Relaxed structures: FeSe

Biaxial strain was applied to FeSe in the (001) plane. Positive strain is tensile. The atoms and the rest of the lattice relaxed, so that the only stress is the imposed one.

FeSe (Cmme), spin-polarized, relaxed in rVV10:
{"group": "Cmme", "cell": {"a": 5.217, "b": 5.29, "c": 5.619}, "sites": [["Fe", "4a", 0.25, 0, 0], ["Se", "4g", 0, 0.25, 0.7359]]}

FeSe (Cmme), -1.5% biaxial strain in the (001) plane, spin-polarized, relaxed in rVV10:
{"group": "Cmme", "cell": {"a": 5.139, "b": 5.211, "c": 5.693}, "sites": [["Fe", "4a", 0.25, 0, 0], ["Se", "4g", 0, 0.25, 0.735]]}

FeSe (Cmme), -0.75% biaxial strain in the (001) plane, spin-polarized, relaxed in rVV10:
{"group": "Cmme", "cell": {"a": 5.178, "b": 5.251, "c": 5.655}, "sites": [["Fe", "4a", 0.25, 0, 0], ["Se", "4g", 0, 0.25, 0.7355]]}

FeSe (Cmme), +0.75% biaxial strain in the (001) plane, spin-polarized, relaxed in rVV10:
{"group": "Cmme", "cell": {"a": 5.256, "b": 5.33, "c": 5.585}, "sites": [["Fe", "4a", 0.25, 0, 0], ["Se", "4g", 0, 0.25, 0.7363]]}

FeSe (Cmme), +1.5% biaxial strain in the (001) plane, spin-polarized, relaxed in rVV10:
{"group": "Cmme", "cell": {"a": 5.296, "b": 5.37, "c": 5.555}, "sites": [["Fe", "4a", 0.25, 0, 0], ["Se", "4g", 0, 0.25, 0.7369]]}

FeSe (Cmme), +1.5% biaxial strain in the (001) plane, other dimensions held, spin-polarized, relaxed in rVV10:
{"group": "Cmme", "cell": {"a": 5.296, "b": 5.37, "c": 5.619}, "sites": [["Fe", "4a", 0.25, 0, 0], ["Se", "4g", 0, 0.25, 0.7391]]}
